Relaxed structures: ZrTiSe2Te2

Sheets with different numbers of (100) layers were taken from layered ZrTiSe2Te2, stacked as in the bulk. Indices refer to the conventional cell of the ordered crystal (Pm). On the hexagonal axes of the simpler crystal in which Ti and Zr aren't told apart, (100) is of the type {0001}. Each sheet stands free in vacuum, and its atoms and in-plane lattice relaxed.

ZrTiSe2Te2 (Pm), relaxed in PBE+D3(BJ) (GPAW):
{"group": "Pm", "cell": {"a": 6.251, "b": 3.676, "c": 6.407, "beta": 90.25}, "sites": [["Se", "1a", 0.2648, 0, 0.3201], ["Se", "1b", 0.2523, 0.5, 0.8471], ["Te", "1a", 0.7174, 0, 0.6745], ["Te", "1b", 0.7243, 0.5, 0.158], ["Ti", "1a", 0.0173, 0, 0.0002], ["Zr", "1b", 0.0238, 0.5, 0.5001]]}

A sheet of ZrTiSe2Te2 (Pm), 1 layer, relaxed in PBE+D3(BJ) (GPAW):
6
Lattice="6.4361 0 0 0 3.6889 0 0 0 16.4223" pbc="T T F"
Se 4.389 0 6.505
Se 0.99 1.844 6.582
Ti 6.433 0 8.046
Zr 3.214 1.844 7.987
Te 2.092 0 9.925
Te 5.409 1.844 9.889

A sheet of ZrTiSe2Te2 (Pm), 2 layers, relaxed in PBE+D3(BJ) (GPAW):
12
Lattice="6.4186 0 0 0 3.6828 0 0 0 22.6714" pbc="T T F"
Se 4.388 0 6.478
Se 0.995 1.841 6.555
Ti 0.012 0 8.031
Zr 3.217 1.841 7.968
Te 2.098 0 9.897
Te 5.403 1.841 9.858
Se 4.363 0 12.776
Se 0.984 1.841 12.851
Ti 6.41 0 14.312
Zr 3.204 1.841 14.273
Te 2.074 0 16.201
Te 5.393 1.841 16.162
